Computed properties of RuNiAl2 (P21)

This crystal was derived from RuNiGe2 (P21; itself made from NiSi by substitution) by replacing Ge by Al.

GPAW relaxed the cell in PBE, with GPAW's PBE PAW data sets, plane waves to 600 eV, Gaussian smearing of 0.1 eV. A copy was also relaxed with the machine-learned potential SevenNet-l3i5 and PBEsol (VASP).

Computing times, on virtual CPUs of a shared server
Method | k-points | One run
PBE (GPAW) | 7×7×7 | 2.9 min on 6 CPUs
PBEsol (VASP) | 7×7×7 | not given
r2SCAN (VASP) | 7×7×7 | not given
SevenNet-l3i5 | n/a | under 1 s on 1 CPU
One run is the wall time to compute the 8-atom cell from scratch, at fixed geometry with those k-points, plus any analysis of its bands, orbitals and charges, which differs between methods.

The density of states is a broadened average over interpolated bands, and can be 20% or more from the value at the Fermi level itself. The properties listed below are for a state with no moment on Ni.

Method | Formation energy (eV/atom) | Volume per atom (Å³) | Bulk modulus (GPa) | Density of states at E_F (states/eV per atom)
PBE | −0.533 | 13.39 | n/a | 0.50
SevenNet-l3i5 | −0.633 | 13.29 | 161 | n/a
PBEsol | −0.537 | 12.97 | n/a | 0.48

It has no band gap in PBE, and the states at the Fermi level are mainly Ru d and Ni d.

At 0 K, SevenNet-l3i5 finds no imaginary vibration in a supercell of 64 atoms.

The crystal is monoclinic (P21). Its primitive cell in POSCAR format:
RuNiAl2
1.0
4.7626 0 -0.001
0 4.7393 0
-0.0011 0 4.7448
Ni Al Ru
2 4 2
Direct
0.5991 0.6422 0.6401
0.4009 0.1422 0.3599
0.9075 0.3453 0.35
0.0925 0.8453 0.65
0.4054 0.6584 0.1582
0.5946 0.1584 0.8418
0.1106 0.3541 0.8545
0.8894 0.8541 0.1455